Relaxed structures: RhCo5Ni4

Biaxial strain was applied to RhCo5Ni4 in the (0001) plane. Positive strain is tensile. The atoms and the rest of the lattice relaxed, so that the only stress is the imposed one.

RhCo5Ni4 (P3m1), spin-polarized, relaxed in PBEsol (VASP):
{"group": "P3m1", "cell": {"a": 2.499, "c": 19.995}, "sites": [["Co", "1a", 0, 0, 0.1488], ["Co", "1a", 0, 0, 0.9528], ["Co", "1c", "2/3", "1/3", 0.0495], ["Co", "1c", "2/3", "1/3", 0.2456], ["Co", "1c", "2/3", "1/3", 0.6562], ["Ni", "1a", 0, 0, 0.3438], ["Ni", "1a", 0, 0, 0.7539], ["Ni", "1c", "2/3", "1/3", 0.4438], ["Ni", "1c", "2/3", "1/3", 0.8544], ["Rh", "1a", 0, 0, 0.5511]]}

RhCo5Ni4 (P3m1), -0.75% biaxial strain in the (0001) plane, spin-polarized, relaxed in PBEsol (VASP):
{"group": "P3m1", "cell": {"a": 2.48, "c": 20.091}, "sites": [["Co", "1a", 0, 0, 0.1488], ["Co", "1a", 0, 0, 0.9528], ["Co", "1c", "2/3", "1/3", 0.0495], ["Co", "1c", "2/3", "1/3", 0.2455], ["Co", "1c", "2/3", "1/3", 0.6563], ["Ni", "1a", 0, 0, 0.3438], ["Ni", "1a", 0, 0, 0.754], ["Ni", "1c", "2/3", "1/3", 0.4437], ["Ni", "1c", "2/3", "1/3", 0.8545], ["Rh", "1a", 0, 0, 0.5511]]}

RhCo5Ni4 (P3m1), -1.5% biaxial strain in the (0001) plane, spin-polarized, relaxed in PBEsol (VASP):
{"group": "P3m1", "cell": {"a": 2.462, "c": 20.186}, "sites": [["Co", "1a", 0, 0, 0.1488], ["Co", "1a", 0, 0, 0.9529], ["Co", "1c", "2/3", "1/3", 0.0495], ["Co", "1c", "2/3", "1/3", 0.2455], ["Co", "1c", "2/3", "1/3", 0.6564], ["Ni", "1a", 0, 0, 0.3437], ["Ni", "1a", 0, 0, 0.754], ["Ni", "1c", "2/3", "1/3", 0.4437], ["Ni", "1c", "2/3", "1/3", 0.8545], ["Rh", "1a", 0, 0, 0.5511]]}

RhCo5Ni4 (P3m1), -2.25% biaxial strain in the (0001) plane, spin-polarized, relaxed in PBEsol (VASP):
{"group": "P3m1", "cell": {"a": 2.443, "c": 20.279}, "sites": [["Co", "1a", 0, 0, 0.1488], ["Co", "1a", 0, 0, 0.9529], ["Co", "1c", "2/3", "1/3", 0.0495], ["Co", "1c", "2/3", "1/3", 0.2455], ["Co", "1c", "2/3", "1/3", 0.6564], ["Ni", "1a", 0, 0, 0.3436], ["Ni", "1a", 0, 0, 0.7541], ["Ni", "1c", "2/3", "1/3", 0.4436], ["Ni", "1c", "2/3", "1/3", 0.8546], ["Rh", "1a", 0, 0, 0.5511]]}

RhCo5Ni4 (P3m1), -2.25% biaxial strain in the (0001) plane, other dimensions held, spin-polarized, relaxed in PBEsol (VASP):
{"group": "P3m1", "cell": {"a": 2.443, "c": 19.995}, "sites": [["Co", "1a", 0, 0, 0.1487], ["Co", "1a", 0, 0, 0.9527], ["Co", "1c", "2/3", "1/3", 0.0495], ["Co", "1c", "2/3", "1/3", 0.2456], ["Co", "1c", "2/3", "1/3", 0.6565], ["Ni", "1a", 0, 0, 0.3438], ["Ni", "1a", 0, 0, 0.7542], ["Ni", "1c", "2/3", "1/3", 0.4435], ["Ni", "1c", "2/3", "1/3", 0.8544], ["Rh", "1a", 0, 0, 0.551]]}
